WMoC (P-3m1)

The starting structure is that of Mo2C (P-3m1), with 1/2 of the Mo replaced by W in one ordered arrangement.

How was it computed?
We optimised the atoms and lattice with plane-wave r2SCAN in our DFT code, keeping the symmetry. For comparison we relaxed it with the hybrid HSE06 (our DFT code).

Computing times, on virtual CPUs of a shared AMD EPYC server
Method | k-points | One run
r2SCAN (our DFT code) | 13×13×4 | 40 s on 1 CPU
r2SCAN+SOC (our DFT code) | 13×13×4 | 90 s on 1 CPU
MS1 (VASP) | 13×13×4 | not given
HSE06 (our DFT code) | 11×11×3 | 56 s on 2 CPUs
PBEsol+DMFT (w2dynamics) | 20×20×6 | not given
One run is the wall time to compute the 6-atom cell from scratch, at fixed geometry with those k-points, plus any analysis of its bands, orbitals and charges, which differs between methods. DMFT's k-points and times are for primitive cells, which can have fewer atoms, and one run covers its bands and all the iterations of its loop.

The formation energy's elemental references include diamond-cubic C. The plasma energy is the unscreened one, from the bands' slopes on the Fermi surface, which was sampled on a fine grid of its own, and not on the k-mesh. It is not the plasmon's energy, which is shifted by transitions between bands. Among metals that have been measured, Drude fits to optical data mostly come within 10% of such values for simple and noble metals. They are up to about 40% lower for transition metals and their compounds, and lower still for strongly correlated ones. The mean over directions is a root mean square. Spin-orbit coupling can matter with W: in tests on metals with 5d elements, it lowered the plasma energy by 5% typically and 17% at most. The resistivity is only the part that phonons cause in a perfect, ordered crystal, by the Boltzmann equation with harmonic phonons and no thermal expansion. In tests, half of 74 compounds measured 1.1 to 2 times r2SCAN's value, or 1.2 to 2.1 times PBEsol's, in part from their defects. A quarter measured more, carbides often several times as much, and a few about a third less than was computed. Spin-orbit coupling is left out, and can matter with W: in tests with Ta, W, Re, Ir and Pt, leaving it out put the resistivity 4 to 36% low. The mean over directions is the inverse of the mean conductivity, and is near a polycrystal's value. HSE06 tends to make a metal's bands too wide and its moments too large, so a GGA is often nearer to measurement.

Where are the atoms?
The crystal is trigonal (P-3m1). Its primitive cell in POSCAR format:
WMoC
1.0
3.0526 0 0
-1.5263 2.6437 0
0 0 9.2981
C Mo W
2 2 2
Direct
0 0 0.2512
0 0 0.7488
0.3333 0.6667 0.1269
0.6667 0.3333 0.8731
0.6667 0.3333 0.3787
0.3333 0.6667 0.6213

What is known of its stability?
At 0 K, r2SCAN finds no imaginary vibration in a supercell of 300 atoms.

What does the calculation predict?
Property | r2SCAN | HSE06
Formation energy (eV/atom) | −0.047 | −0.029
Volume per atom (Å³) | 12.51 | 12.32
Resistivity from phonons at 300 K (mean over directions), in μΩ cm | 20.0 | n/a
Drude plasma energy (mean over directions), in eV | 5.78 | n/a

It has no band gap in r2SCAN, and the states at the Fermi level are mainly Mo d and W d. It has none in HSE06 either. Dynamical mean-field theory (PBEsol+DMFT in w2dynamics; U = 3.2 eV and J = 0.53 eV on Mo d) describes the paramagnet at 600 K. Such results depend on U and J. The paramagnet is a Fermi liquid. It has a mass enhancement of 1.1 and no large unscreened d moment.